Relaxed structures: Ni2SiO4

In Ni2SiO4, one Ni atom in 8 was replaced by P or Sn. All runs used one cell of 28 atoms, in which the atoms and the lattice relaxed.

Sn substituting for Ni in Ni2SiO4 (Fd-3m), 1 in 8, spin-polarized, relaxed in r2SCAN:
{"group": "P2/m", "cell": {"a": 5.774, "b": 5.833, "c": 8.172, "beta": 91.72}, "sites": [["Ni", "1a", 0, 0, 0], ["Ni", "1f", 0, 0.5, 0.5], ["Ni", "1h", 0.5, 0.5, 0.5], ["Ni", "4o", 0.2478, 0.2517, 0.7471], ["O", "2m", 0.0125, 0, 0.2601], ["O", "2m", 0.4877, 0, 0.2866], ["O", "2n", 0.0071, 0.5, 0.2521], ["O", "2n", 0.4817, 0.5, 0.244], ["O", "4o", 0.2234, 0.2781, 0.0085], ["O", "4o", 0.2442, 0.2409, 0.4976], ["Si", "2m", 0.2465, 0, 0.3875], ["Si", "2n", 0.2342, 0.5, 0.1316], ["Sn", "1d", 0.5, 0, 0]]}

Sn substituting for Ni in Ni2SiO4 (Fd-3m), 1 in 8, spin-polarized, relaxed in PBEsol:
{"group": "P2/m", "cell": {"a": 5.793, "b": 5.712, "c": 8.123, "beta": 91.1}, "sites": [["Ni", "1d", 0.5, 0, 0], ["Ni", "1f", 0, 0.5, 0.5], ["Ni", "1h", 0.5, 0.5, 0.5], ["Ni", "4o", 0.2643, 0.2522, 0.7424], ["O", "2m", 0.0107, 0, 0.2555], ["O", "2m", 0.4812, 0, 0.2551], ["O", "2n", 0.006, 0.5, 0.2441], ["O", "2n", 0.4818, 0.5, 0.245], ["O", "4o", 0.2457, 0.2657, 0.0082], ["O", "4o", 0.2496, 0.2386, 0.4914], ["Si", "2m", 0.2539, 0, 0.3767], ["Si", "2n", 0.2413, 0.5, 0.1344], ["Sn", "1a", 0, 0, 0]]}
